Relaxed structures: AgCu2Al

Films of AgCu2Al with (100) faces were cut to different thicknesses. Each has the bulk's composition, and bare surfaces. Indices refer to the conventional cell of the ordered crystal (Pmmn). The in-plane lattice was held at the bulk's, and all atoms relaxed.

AgCu2Al (Pmmn), relaxed in PBEsol:
{"group": "Pmmn", "origin": 2, "cell": {"a": 4.287, "b": 5.342, "c": 4.682}, "sites": [["Ag", "2a", 0.25, 0.25, 0.655], ["Al", "2b", 0.25, 0.75, 0.6884], ["Cu", "4e", 0.25, 0.0033, 0.1556]]}

AgCu2Al (Pmmn), relaxed in r2SCAN+rVV10:
{"group": "Pmmn", "origin": 2, "cell": {"a": 4.295, "b": 5.35, "c": 4.68}, "sites": [["Ag", "2a", 0.25, 0.25, 0.655], ["Al", "2b", 0.25, 0.75, 0.6898], ["Cu", "4e", 0.25, 0.003, 0.1561]]}

The (100) surface of AgCu2Al (Pmmn), 4.3 Å film, relaxed in r2SCAN:
8
Lattice="5.3753 0 0 0 4.6999 0 0 0 15.1425" pbc="T T F"
Ag 2.688 3.096 6.254
Al 0 3.108 6.543
Cu 1.282 0.759 6.573
Cu 4.094 0.759 6.573
Al 2.688 1.592 8.599
Cu 1.406 3.941 8.569
Cu 3.969 3.941 8.569
Ag 0 1.604 8.889

The (100) surface of AgCu2Al (Pmmn), 4.3 Å film, relaxed in PBEsol:
8
Lattice="5.3425 0 0 0 4.6824 0 0 0 15.1425" pbc="T T F"
Ag 2.671 3.083 6.279
Al 0 3.088 6.536
Cu 1.289 0.749 6.567
Cu 4.054 0.749 6.567
Al 2.671 1.594 8.606
Cu 1.382 3.934 8.576
Cu 3.96 3.934 8.576
Ag 0 1.599 8.864

The (100) surface of AgCu2Al (Pmmn), 4.3 Å film, relaxed in r2SCAN+rVV10:
8
Lattice="5.3493 0 0 0 4.6812 0 0 0 15.1425" pbc="T T F"
Ag 2.675 3.087 6.26
Al 0 3.097 6.53
Cu 1.28 0.758 6.575
Cu 4.069 0.758 6.575
Al 2.675 1.584 8.612
Cu 1.394 3.923 8.567
Cu 3.955 3.923 8.567
Ag 0 1.594 8.883

The (100) surface of AgCu2Al (Pmmn), 6.4 Å film, relaxed in r2SCAN:
12
Lattice="5.3753 0 0 0 4.6999 0 0 0 17.2849" pbc="T T F"
Ag 2.688 3.093 6.367
Al 0 3.178 6.445
Cu 1.337 0.744 6.525
Cu 4.039 0.744 6.525
Al 2.688 1.5 8.642
Ag 0 1.63 8.642
Cu 1.349 3.949 8.642
Cu 4.026 3.949 8.642
Cu 1.337 0.744 10.76
Cu 4.039 0.744 10.76
Al 0 3.178 10.84
Ag 2.688 3.093 10.918

The (100) surface of AgCu2Al (Pmmn), 6.4 Å film, relaxed in PBEsol:
12
Lattice="5.3425 0 0 0 4.6824 0 0 0 17.2849" pbc="T T F"
Ag 2.671 3.082 6.379
Cu 1.336 0.739 6.53
Cu 4.007 0.739 6.53
Al 0 3.158 6.451
Al 2.671 1.514 8.642
Ag 0 1.619 8.642
Cu 1.34 3.939 8.642
Cu 4.002 3.939 8.642
Cu 1.336 0.739 10.755
Cu 4.007 0.739 10.755
Al 0 3.158 10.834
Ag 2.671 3.082 10.906

The (100) surface of AgCu2Al (Pmmn), 6.4 Å film, relaxed in r2SCAN+rVV10:
12
Lattice="5.3493 0 0 0 4.6812 0 0 0 17.2849" pbc="T T F"
Ag 2.675 3.081 6.376
Al 0 3.16 6.437
Cu 1.33 0.74 6.528
Cu 4.019 0.74 6.528
Al 2.675 1.5 8.642
Ag 0 1.625 8.642
Cu 1.342 3.936 8.642
Cu 4.007 3.936 8.642
Cu 1.33 0.74 10.756
Cu 4.019 0.74 10.756
Al 0 3.16 10.848
Ag 2.675 3.081 10.909

The (100) surface of AgCu2Al (Pmmn), 8.6 Å film, relaxed in r2SCAN:
16
Lattice="5.3753 0 0 0 4.6999 0 0 0 19.4274" pbc="T T F"
Al 0 3.126 6.444
Ag 2.688 3.098 6.392
Cu 1.274 0.753 6.538
Cu 4.101 0.753 6.538
Al 2.688 1.441 8.569
Cu 1.306 3.98 8.607
Cu 4.069 3.98 8.607
Ag 0 1.656 8.765
Ag 2.688 3.044 10.662
Cu 1.382 0.72 10.82
Cu 3.994 0.72 10.82
Al 0 3.259 10.859
Cu 1.414 3.946 12.889
Cu 3.962 3.946 12.889
Ag 0 1.601 13.036
Al 2.688 1.574 12.984

The (100) surface of AgCu2Al (Pmmn), 8.6 Å film, relaxed in PBEsol:
16
Lattice="5.3425 0 0 0 4.6824 0 0 0 19.4274" pbc="T T F"
Ag 2.671 3.087 6.414
Cu 1.28 0.748 6.548
Cu 4.062 0.748 6.548
Al 0 3.115 6.461
Al 2.671 1.455 8.58
Cu 1.301 3.969 8.618
Cu 4.042 3.969 8.618
Ag 0 1.648 8.755
Ag 2.671 3.035 10.672
Cu 1.37 0.714 10.81
Cu 3.972 0.714 10.81
Al 0 3.227 10.847
Cu 1.391 3.934 12.88
Cu 3.952 3.934 12.88
Ag 0 1.595 13.013
Al 2.671 1.568 12.966

The (100) surface of AgCu2Al (Pmmn), 8.6 Å film, relaxed in r2SCAN+rVV10:
16
Lattice="5.3493 0 0 0 4.6812 0 0 0 19.4274" pbc="T T F"
Al 0 3.113 6.441
Ag 2.675 3.087 6.402
Cu 1.273 0.749 6.543
Cu 4.077 0.749 6.543
Al 2.675 1.443 8.573
Cu 1.302 3.963 8.611
Cu 4.047 3.963 8.611
Ag 0 1.647 8.762
Ag 2.675 3.034 10.666
Cu 1.372 0.718 10.817
Cu 3.977 0.718 10.817
Al 0 3.238 10.854
Cu 1.402 3.932 12.884
Cu 3.947 3.932 12.884
Ag 0 1.594 13.026
Al 2.675 1.569 12.987
